Rh6MnCuGa8 (I4/mmm)

This crystal was modelled from Rh3CoGa4 (P4/mmm) by replacing 50% of the Co by Cu in an ordered pattern, then replacing Co by Mn.

VASP relaxed the cell in PBEsol, with PBE PAW potentials (Mn_pv, Cu, Ga_d, Rh_pv), a 500 eV cutoff, Gaussian smearing of 0.1 eV. That geometry also served for r2SCAN (VASP). A copy was also relaxed with the machine-learned potential MACE-MPA-0.

Computing times, on virtual CPUs of a shared Intel Xeon server
Method | k-points | One run
PBEsol (VASP) | 7×7×7 | not given
r2SCAN (VASP) | 7×7×7 | not given
MACE-MPA-0 | n/a | under 1 s on 1 CPU
PBEsol+DMFT (w2dynamics) | 8×8×8 | 18 min on 16 CPUs
One run is the wall time to compute the 16-atom cell from scratch, at fixed geometry with those k-points, plus any analysis of its bands, orbitals and charges, which differs between methods. DMFT's k-points and times are for primitive cells, which can have fewer atoms, and one run covers its bands and all the iterations of its loop.

The formation energy's elemental references include antiferromagnetic fcc Mn. The spins were started parallel, and another order may lie lower.

Property | PBEsol | MACE-MPA-0 | r2SCAN
Formation energy (eV/atom) | −0.532 | −0.534 | n/a
Spin moment per atom (μB) | 0.13 | n/a | 0.16
Volume per atom (Å³) | 13.36 | 13.99 | n/a
Bulk modulus (GPa) | n/a | 145 | n/a

It has no band gap in PBEsol, and the states at the Fermi level are mainly Rh d and Mn d. Dynamical mean-field theory (PBEsol+DMFT in w2dynamics; U = 6 eV and J = 0.76 eV on Mn d; U = 4.5 eV and J = 0.67 eV on Rh d) describes the paramagnet at 600 K. Such results depend on U and J. The paramagnet is a bad metal, in which d electrons of Mn scatter too strongly to form quasiparticles, so it has no mass enhancement. It has unscreened d moments of up to 2.2 μB.

At 0 K, MACE-MPA-0 finds no imaginary vibration in a supercell of 64 atoms.

The crystal is tetragonal (I4/mmm). Its primitive cell in POSCAR format:
Rh6MnCuGa8
1.0
-2.9468 2.9468 0
-2.9468 -2.9468 0
2.9468 0 12.3088
Cu Mn Ga Rh
1 1 8 6
Direct
0 0 0
0.5 0.5 0
0.0621 0.5621 0.1242
0.5621 0.0621 0.1242
0.4379 0.9379 0.8758
0.9379 0.4379 0.8758
0.1874 0.6874 0.3748
0.6874 0.1874 0.3748
0.3126 0.8126 0.6252
0.8126 0.3126 0.6252
0.2517 0.2517 0.5034
0.7483 0.7483 0.4966
0.1279 0.1279 0.2558
0.624 0.624 0.248
0.376 0.376 0.752
0.8721 0.8721 0.7442